Lu2Pt2Al (Immm)

This crystal was derived from Lu2Ni2Al (Immm) by replacing Ni by Pt.

How was it computed?
Structure relaxed by r2SCAN in our DFT code. Relaxed separately: the hybrid HSE06 (our DFT code), PBEsol (our DFT code) and the machine-learned potential SevenNet-l3i5.

Computing times, on virtual CPUs of a shared AMD EPYC server
Method | k-points | One run
r2SCAN (our DFT code) | 12×12×12 | 2.8 min on 1 CPU
PBEsol (our DFT code) | 12×12×12 | 96 s on 1 CPU
r2SCAN (our DFT code, second run) | 12×12×12 | 91 s on 1 CPU
r2SCAN-L (VASP) | 12×12×12 | not given
HSE06 (our DFT code) | 10×10×10 | 55 s on 12 CPUs
HISS (our DFT code) | 10×10×10 | 58 s on 12 CPUs
SevenNet-l3i5 | n/a | under 1 s on 1 CPU
One run is the wall time to compute the 5-atom cell from scratch, at fixed geometry with those k-points, plus any analysis of its bands, orbitals and charges, which differs between methods.

HSE06 tends to make a metal's bands too wide and its moments too large, so a GGA is often nearer to measurement. The density of states is a broadened average over interpolated bands, and can be 20% or more from the value at the Fermi level itself.

Where are the atoms?
data_Lu2Pt2Al
_symmetry_space_group_name_H-M 'Immm'
_symmetry_Int_Tables_number 71
_cell_length_a 4.232
_cell_length_b 5.582
_cell_length_c 8.361
_cell_angle_alpha 90
_cell_angle_beta 90
_cell_angle_gamma 90
loop_
_atom_site_label
_atom_site_fract_x
_atom_site_fract_y
_atom_site_fract_z
Al1 0.5 0 0
Pt1 0 0.259 0
Lu1 0 0 0.3014

What does the calculation predict?
Property | r2SCAN | HSE06 | PBEsol | SevenNet-l3i5
Formation energy (eV/atom) | −1.248 | −1.298 | −1.133 | −1.186
Volume per atom (Å³) | 19.75 | 19.98 | 19.40 | 20.24
Bulk modulus (GPa) | n/a | n/a | 132 | 117
Density of states at E_F (states/eV per atom) | 0.55 | 0.43 | 0.62 | n/a
Shear modulus (GPa) | n/a | n/a | 47 | 28
Debye temperature from elasticity (K) | n/a | n/a | 236 | 185
Highest phonon at Γ (cm⁻¹) | 343 | n/a | 351 | 303

It has no band gap in r2SCAN. It has none in HSE06 or HISS either.

What is known of its stability?
At 0 K, r2SCAN finds no imaginary vibration at the zone centre.